Cubic Ba2OsGaO6 from first principles

This crystal was built from Sr2OsGaO6 (Fm-3m) by replacing Sr by Ba.

How was it computed?
r2SCAN: meta-GGA DFT (our DFT code), gave the structure
HSEsol: hybrid DFT (our DFT code), at the r2SCAN geometry
PBEsol: plane-wave DFT (our DFT code), relaxed for itself

Computing times, on virtual CPUs of a shared Intel Xeon (Granite Rapids) server
Method | k-points | One run
r2SCAN (our DFT code) | 7×7×7 | 2.3 min on 1 CPU
r2SCAN (VASP) | 7×7×7 | not given
PBEsol (our DFT code) | 7×7×7 | 28 s on 1 CPU
r2SCAN+D3(BJ) (our DFT code) | 7×7×7 | 2 min on 1 CPU
HSEsol (our DFT code) | 4×4×4 | 85 s on 4 CPUs
One run is the wall time to compute the 10-atom cell from scratch, at fixed geometry with those k-points, plus any analysis of its bands, orbitals and charges, which differs between methods.

Spin-orbit coupling is left out of the properties listed below, though the crystal holds Os. Bulk Ba2OsGaO6 was computed with parallel spins. At its relaxed geometry under PBEsol, the lower of two antiparallel starts ends about 95 meV per magnetic atom lower, so the moment, gap and stability given are not the ground state's.

Where are the atoms?
The crystal is cubic (Fm-3m). Its primitive cell in fractional coordinates:
a, b, c = 5.658, 5.658, 5.658 Å; α, β, γ = 60°, 60°, 60°
O 0.752 0.248 0.248
O 0.248 0.752 0.752
O 0.248 0.752 0.248
O 0.752 0.248 0.752
O 0.248 0.248 0.752
O 0.752 0.752 0.248
Ga 0.5 0.5 0.5
Ba 0.25 0.25 0.25
Ba 0.75 0.75 0.75
Os 0 0 0

Ga has 6 O at 2.02 Å; Os has 6 O at 1.98 Å.

What does the calculation predict?
Property | r2SCAN | HSEsol | PBEsol
Band gap (eV) | 0.79 | 1.89 | 0.00
Formation energy (eV/atom) | −2.248 | n/a | −2.081
Spin moment per atom (μB) | 0.30 | 0.30 | 0.29
Volume per atom (Å³) | 12.81 | n/a | 12.61
Bulk modulus (GPa) | n/a | n/a | 170
Harmonic-mean electron mass (m_e) | 1.222 | n/a | n/a

In r2SCAN the valence edge is mainly Os d and O p; the conduction edge is mainly Os d.

What is known of its stability?
At 0 K, PBEsol finds no imaginary vibration at the zone centre.